Relaxed structures: MgZn3O4

Biaxial strain was applied to MgZn3O4 in the (001) plane. Positive strain is tensile. The atoms and the rest of the lattice relaxed, so that the only stress is the imposed one.

MgZn3O4 (I-42m), relaxed in PBE (VASP):
{"group": "I-42m", "cell": {"a": 4.621, "c": 9.239}, "sites": [["Mg", "2a", 0, 0, 0], ["O", "8i", 0.2479, 0.2479, 0.8761], ["Zn", "2b", 0, 0, 0.5], ["Zn", "4d", 0, 0.5, 0.25]]}

MgZn3O4 (I-42m), -1.5% biaxial strain in the (001) plane, relaxed in PBE (VASP):
{"group": "I-42m", "cell": {"a": 4.551, "c": 9.437}, "sites": [["Mg", "2a", 0, 0, 0], ["O", "8i", 0.2478, 0.2478, 0.8761], ["Zn", "2b", 0, 0, 0.5], ["Zn", "4d", 0, 0.5, 0.25]]}

MgZn3O4 (I-42m), -0.75% biaxial strain in the (001) plane, relaxed in PBE (VASP):
{"group": "I-42m", "cell": {"a": 4.586, "c": 9.339}, "sites": [["Mg", "2a", 0, 0, 0], ["O", "8i", 0.2478, 0.2478, 0.8761], ["Zn", "2b", 0, 0, 0.5], ["Zn", "4d", 0, 0.5, 0.25]]}

MgZn3O4 (I-42m), +0.75% biaxial strain in the (001) plane, relaxed in PBE (VASP):
{"group": "I-42m", "cell": {"a": 4.655, "c": 9.137}, "sites": [["Mg", "2a", 0, 0, 0], ["O", "8i", 0.2479, 0.2479, 0.8761], ["Zn", "2b", 0, 0, 0.5], ["Zn", "4d", 0, 0.5, 0.25]]}

MgZn3O4 (I-42m), +1.5% biaxial strain in the (001) plane, relaxed in PBE (VASP):
{"group": "I-42m", "cell": {"a": 4.69, "c": 9.031}, "sites": [["Mg", "2a", 0, 0, 0], ["O", "8i", 0.2479, 0.2479, 0.8761], ["Zn", "2b", 0, 0, 0.5], ["Zn", "4d", 0, 0.5, 0.25]]}

MgZn3O4 (I-42m), +1.5% biaxial strain in the (001) plane, other dimensions held, relaxed in PBE (VASP):
{"group": "I-42m", "cell": {"a": 4.69, "c": 9.24}, "sites": [["Mg", "2a", 0, 0, 0], ["O", "8i", 0.248, 0.248, 0.876], ["Zn", "2b", 0, 0, 0.5], ["Zn", "4d", 0, 0.5, 0.25]]}
